Relaxed structures: TaNb3N4

The Nb and Ta atoms of TaNb3N4 were arranged in different patterns on the sites that they share. All patterns used one cell of 16 atoms with 8 of these sites, and the atoms and the lattice relaxed.

TaNb3N4 (C2/m), relaxed in r2SCAN (VASP):
{"group": "C2/m", "cell": {"a": 10.28, "b": 5.929, "c": 7.595, "beta": 132.59}, "sites": [["N", "2a", 0, 0, 0], ["N", "2b", 0, 0.5, 0], ["N", "4e", 0.25, 0.25, 0], ["N", "4h", 0, 0.2547, 0.5], ["N", "4i", 0.2493, 0.5, 0.5016], ["Nb", "4i", 0.2084, 0, 0.7486], ["Nb", "8j", 0.0419, 0.2509, 0.25], ["Ta", "4i", 0.2092, 0.5, 0.7514]]}

TaNb3N4 (C2/m), relaxed in PBEsol (VASP):
{"group": "C2/m", "cell": {"a": 10.239, "b": 5.911, "c": 7.525, "beta": 132.86}, "sites": [["N", "2c", 0, 0, 0.5], ["N", "2d", 0, 0.5, 0.5], ["N", "4f", 0.25, 0.25, 0.5], ["N", "4g", 0, 0.2462, 0], ["N", "4i", 0.2495, 0, 0.0014], ["Nb", "4i", 0.2083, 0.5, 0.2486], ["Nb", "8j", 0.0419, 0.2492, 0.75], ["Ta", "4i", 0.2092, 0, 0.2514]]}

TaNb3N4 (C2/c), relaxed in PBEsol (VASP):
{"group": "C2/c", "cell": {"a": 5.912, "b": 10.239, "c": 6.258, "beta": 118.18}, "sites": [["N", "8f", 0.1237, 0.3747, 0.0012], ["N", "8f", 0.1268, 0.1265, 0.4998], ["Nb", "4e", 0, 0.2089, 0.75], ["Nb", "8f", 0.2499, 0.4582, 0.7514], ["Ta", "4e", 0, 0.2917, 0.25]]}

TaNb3N4 (Cm), relaxed in r2SCAN (VASP):
{"group": "Cm", "cell": {"a": 5.929, "b": 11.183, "c": 2.967, "beta": 119.96}, "sites": [["N", "4b", 0.0022, 0.1242, 0.9994], ["N", "4b", 0.496, 0.1251, 0.9933], ["Nb", "2a", 0.1646, 0.5, 0.6615], ["Nb", "4b", 0.3324, 0.2507, 0.3301], ["Ta", "2a", 0.167, 0, 0.6639]]}

TaNb3N4 (Cm), relaxed in PBEsol (VASP):
{"group": "Cm", "cell": {"a": 5.911, "b": 11.032, "c": 2.956, "beta": 119.99}, "sites": [["N", "4b", 0.0034, 0.3749, 0.0061], ["N", "4b", 0.4984, 0.3757, 0.0011], ["Nb", "2a", 0.3354, 0, 0.3385], ["Nb", "4b", 0.1676, 0.2493, 0.6699], ["Ta", "2a", 0.3332, 0.5, 0.3363]]}
